Relaxed structures: Si

In strained Si, one Si atom in 32 was replaced by As or Sb. All runs used one cell of 32 atoms, in which the atoms and the lattice normal to the strained plane relaxed.

As substituting for Si in Si (I41/amd), under -0.8% of biaxial strain in the (001) plane, 1 in 32, relaxed in PBEsol (VASP):
{"group": "I-42m", "cell": {"a": 10.811, "c": 10.92}, "sites": [["As", "2b", 0, 0, 0.5], ["Si", "2a", 0, 0, 0], ["Si", "4c", 0, 0.5, 0], ["Si", "8i", 0.125, 0.125, 0.8754], ["Si", "8i", 0.1286, 0.1286, 0.3714], ["Si", "8i", 0.2495, 0.2495, 0.0016], ["Si", "16j", 0.0016, 0.2506, 0.7506], ["Si", "16j", 0.1246, 0.375, 0.125]]}

Sb substituting for Si in Si (I41/amd), under -0.8% of biaxial strain in the (001) plane, 1 in 32, relaxed in PBEsol (VASP):
{"group": "I-42m", "cell": {"a": 10.811, "c": 11.036}, "sites": [["Sb", "2b", 0, 0, 0.5], ["Si", "2a", 0, 0, 0], ["Si", "4c", 0, 0.5, 0], ["Si", "8i", 0.1239, 0.1239, 0.8754], ["Si", "8i", 0.136, 0.136, 0.3639], ["Si", "8i", 0.2474, 0.2474, 0.0013], ["Si", "16j", 0.0015, 0.2528, 0.7528], ["Si", "16j", 0.1238, 0.3752, 0.6238]]}
